Relaxed structures: AgMgBi

In AgMgBi, every Ag atom was replaced by Li, Cu or Au. Each began in the structure of AgMgBi, and the atoms and the lattice relaxed within its symmetry.

AgMgBi (C2/m), relaxed in PBEsol:
{"group": "C2/m", "cell": {"a": 8.644, "b": 4.947, "c": 7.535, "beta": 117.67}, "sites": [["Ag", "4i", 0.1875, 0, 0.3802], ["Bi", "4i", 0.2217, 0, 0.8113], ["Mg", "4i", 0.02, 0.5, 0.7244]]}

LiMgBi (R-3m), relaxed in r2SCAN:
{"group": "R-3m", "cell": {"a": 4.79, "c": 23.603}, "sites": [["Bi", "6c", 0, 0, 0.2495], ["Li", "6c", 0, 0, 0.1259], ["Mg", "6c", 0, 0, 0.3754]]}

CuMgBi (C2/m), unstable to distortion according to a learned potential, relaxed in r2SCAN:
{"group": "C2/m", "cell": {"a": 9.734, "b": 4.433, "c": 7.506, "beta": 116.47}, "sites": [["Bi", "4i", 0.2468, 0.5, 0.2086], ["Cu", "4i", 0.2443, 0.5, 0.5756], ["Mg", "4i", 0.0369, 0.5, 0.7461]]}

AuMgBi (C2/m), held on the lattice of AgMgBi, relaxed in PBEsol:
{"group": "C2/m", "cell": {"a": 8.644, "b": 4.947, "c": 7.536, "beta": 117.67}, "sites": [["Au", "4i", 0.2035, 0.5, 0.7206], ["Bi", "4i", 0.0885, 0, 0.8379], ["Mg", "4i", 0.1578, 0.5, 0.348]]}

AuMgBi (C2/m), held on the lattice of AgMgBi, relaxed in r2SCAN:
{"group": "C2/m", "cell": {"a": 8.808, "b": 4.935, "c": 7.773, "beta": 117.42}, "sites": [["Au", "4i", 0.2366, 0.5, 0.7335], ["Bi", "4i", 0.1068, 0, 0.8354], ["Mg", "4i", 0.1353, 0.5, 0.3557]]}
